Relaxed structures: SrCaZn2Cl8

In SrCaZn2Cl8, every Ca atom was replaced by Ba or Pb. Each began in the structure of SrCaZn2Cl8, and the atoms and the lattice relaxed within its symmetry.

SrCaZn2Cl8 (I-4), relaxed in r2SCAN (VASP):
{"group": "I-4", "cell": {"a": 6.428, "c": 14.173}, "sites": [["Ca", "2d", 0, 0.5, 0.75], ["Cl", "8g", 0.1557, 0.7399, 0.5842], ["Cl", "8g", 0.1656, 0.2366, 0.1713], ["Sr", "2a", 0, 0, 0], ["Zn", "2b", 0, 0, 0.5], ["Zn", "2c", 0, 0.5, 0.25]]}

BaSrZn2Cl8 (I-4), relaxed in PBEsol (VASP):
{"group": "I-4", "cell": {"a": 6.517, "c": 14.607}, "sites": [["Ba", "2d", 0, 0.5, 0.75], ["Cl", "8g", 0.1464, 0.2467, 0.1651], ["Cl", "8g", 0.1577, 0.7434, 0.5787], ["Sr", "2a", 0, 0, 0], ["Zn", "2b", 0, 0, 0.5], ["Zn", "2c", 0, 0.5, 0.25]]}

SrPbZn2Cl8 (I-4), relaxed in PBEsol (VASP):
{"group": "I-4", "cell": {"a": 6.436, "c": 14.286}, "sites": [["Cl", "8g", 0.1579, 0.2419, 0.1674], ["Cl", "8g", 0.1583, 0.7422, 0.5824], ["Pb", "2d", 0, 0.5, 0.75], ["Sr", "2a", 0, 0, 0], ["Zn", "2b", 0, 0, 0.5], ["Zn", "2c", 0, 0.5, 0.25]]}

SrPbZn2Cl8 (I-4), held on the lattice of SrCaZn2Cl8, relaxed in r2SCAN (VASP):
{"group": "I-4", "cell": {"a": 6.428, "c": 14.173}, "sites": [["Cl", "8g", 0.1588, 0.2435, 0.1667], ["Cl", "8g", 0.1596, 0.7437, 0.583], ["Pb", "2d", 0, 0.5, 0.75], ["Sr", "2a", 0, 0, 0], ["Zn", "2b", 0, 0, 0.5], ["Zn", "2c", 0, 0.5, 0.25]]}

SrPbZn2Cl8 (I-4), held on the lattice of SrCaZn2Cl8, relaxed in PBEsol (VASP):
{"group": "I-4", "cell": {"a": 6.364, "c": 14.036}, "sites": [["Cl", "8g", 0.1606, 0.2435, 0.1656], ["Cl", "8g", 0.1614, 0.7436, 0.584], ["Pb", "2d", 0, 0.5, 0.75], ["Sr", "2a", 0, 0, 0], ["Zn", "2b", 0, 0, 0.5], ["Zn", "2c", 0, 0.5, 0.25]]}
